Relaxed structures: BaSi2

Biaxial strain was applied to BaSi2 in the (001) plane. Positive strain is tensile. The atoms and the rest of the lattice relaxed, so that the only stress is the imposed one.

BaSi2 (P4332), relaxed in SG4 (VASP):
{"group": "P4_332", "cell": {"a": 6.64}, "sites": [["Ba", "4a", 0.125, 0.125, 0.125], ["Si", "8c", 0.0816, 0.5816, 0.9184]]}

BaSi2 (P4332), -1.2% biaxial strain in the (001) plane, relaxed in HSE06 (VASP):
{"group": "P4_32_12", "cell": {"a": 6.63, "c": 6.778}, "sites": [["Ba", "4a", 0.1245, 0.8755, 0.25], ["Si", "8b", 0.0824, 0.6671, 0.7948]]}

BaSi2 (P4332), -1.2% biaxial strain in the (001) plane, relaxed in PBEsol (ABINIT):
{"group": "P4_32_12", "cell": {"a": 6.599, "c": 6.759}, "sites": [["Ba", "4a", 0.124, 0.876, 0.25], ["Si", "8b", 0.083, 0.6666, 0.7957]]}

BaSi2 (P4332), -1.2% biaxial strain in the (001) plane, relaxed in SG4 (VASP):
{"group": "P4_32_12", "cell": {"a": 6.56, "c": 6.719}, "sites": [["Ba", "4a", 0.1242, 0.8758, 0.25], ["Si", "8b", 0.0828, 0.6669, 0.7962]]}

BaSi2 (P4332), +1.2% biaxial strain in the (001) plane, relaxed in HSE06 (VASP):
{"group": "P4_32_12", "cell": {"a": 6.792, "c": 6.649}, "sites": [["Ba", "4a", 0.1256, 0.8744, 0.25], ["Si", "8b", 0.0814, 0.6689, 0.7916]]}

BaSi2 (P4332), +1.2% biaxial strain in the (001) plane, relaxed in PBEsol (ABINIT):
{"group": "P4_32_12", "cell": {"a": 6.76, "c": 6.605}, "sites": [["Ba", "4a", 0.1259, 0.8741, 0.25], ["Si", "8b", 0.081, 0.6692, 0.7906]]}

BaSi2 (P4332), +1.2% biaxial strain in the (001) plane, relaxed in SG4 (VASP):
{"group": "P4_32_12", "cell": {"a": 6.719, "c": 6.567}, "sites": [["Ba", "4a", 0.1258, 0.8742, 0.25], ["Si", "8b", 0.0807, 0.6695, 0.7908]]}

BaSi2 (P4332), +2.4% biaxial strain in the (001) plane, relaxed in PBEsol (ABINIT) (doubtful: two programs disagree under PBEsol):
{"group": "P4_32_12", "cell": {"a": 6.84, "c": 6.538}, "sites": [["Ba", "4a", 0.1268, 0.8732, 0.25], ["Si", "8b", 0.0804, 0.6701, 0.7884]]}

BaSi2 (P4332), +2.4% biaxial strain in the (001) plane, relaxed in SG4 (VASP):
{"group": "P4_32_12", "cell": {"a": 6.799, "c": 6.501}, "sites": [["Ba", "4a", 0.1267, 0.8733, 0.25], ["Si", "8b", 0.08, 0.6704, 0.7884]]}

BaSi2 (P4332), +2.4% biaxial strain in the (001) plane, other dimensions held, relaxed in HSE06 (VASP):
{"group": "P4_32_12", "cell": {"a": 6.872, "c": 6.711}, "sites": [["Ba", "4a", 0.1258, 0.8742, 0.25], ["Si", "8b", 0.0816, 0.6688, 0.7915]]}

BaSi2 (P4332), +2.4% biaxial strain in the (001) plane, other dimensions held, relaxed in PBEsol (ABINIT):
{"group": "P4_32_12", "cell": {"a": 6.84, "c": 6.68}, "sites": [["Ba", "4a", 0.1261, 0.8739, 0.25], ["Si", "8b", 0.0814, 0.669, 0.7906]]}

BaSi2 (P4332), +2.4% biaxial strain in the (001) plane, other dimensions held, relaxed in SG4 (VASP):
{"group": "P4_32_12", "cell": {"a": 6.799, "c": 6.64}, "sites": [["Ba", "4a", 0.126, 0.874, 0.25], ["Si", "8b", 0.0811, 0.6692, 0.7907]]}
